Monoclinic SrMgZnCuSi2 from first principles

SrMgZnCuSi2 was modelled from SrMgZn2Si2 (P-3m1) by replacing 50% of the Zn by Cu in an ordered pattern.

The geometry is from PBEsol (420 eV cutoff) under symmetry constraints. Values from the hybrid HSE06, the machine-learned potential PET-OMat-S and r2SCAN follow a separate relaxation.

Computing times, on virtual CPUs of a shared AMD EPYC server
Method | k-points | One run
PBEsol | 10×10×10 | 1.9 min on 2 CPUs
r2SCAN | 10×10×10 | 1.8 min on 2 CPUs
HSE06 | 10×10×10 | 2.3 min on 16 CPUs
PET-OMat-S | n/a | under 1 s on 1 CPU
One run is the wall time to compute the 12-atom cell from scratch, at fixed geometry with those k-points, plus any analysis of its bands, orbitals and charges, which differs between methods.

HSE06 tends to make a metal's bands too wide and its moments too large, so a GGA is often nearer to measurement. The density of states is a broadened average over interpolated bands, and can be 20% or more from the value at the Fermi level itself.

Property | PBEsol | HSE06 | PET-OMat-S | r2SCAN
Formation energy (eV/atom) | −0.296 | −0.252 | −0.266 | −0.297
Volume per atom (Å³) | 18.55 | 19.30 | 19.29 | 19.05
Bulk modulus (GPa) | n/a | n/a | 62 | n/a
Density of states within 0.4 eV of E_F (states/eV per atom) | 0.35 | 0.31 | n/a | 0.34

It has no band gap in PBEsol. It has none in HSE06 either.

At 0 K, PET-OMat-S finds no imaginary vibration in a supercell of 24 atoms.

Monoclinic, C2/m (No. 12), with a = 16.472 Å, b = 4.163 Å, c = 7.213 Å, β = 115.8°
Mg 2a (0, 0, 0), 2d (0, 1/2, 1/2)
Si 4i (0.1097, 0, 0.767), 4i (0.6072, 0, 0.282)
Cu 4i (0.0822, 0, 0.414)
Zn 4i (0.4030, 0, 0.068)
Sr 4i (0.2487, 0, 0.256)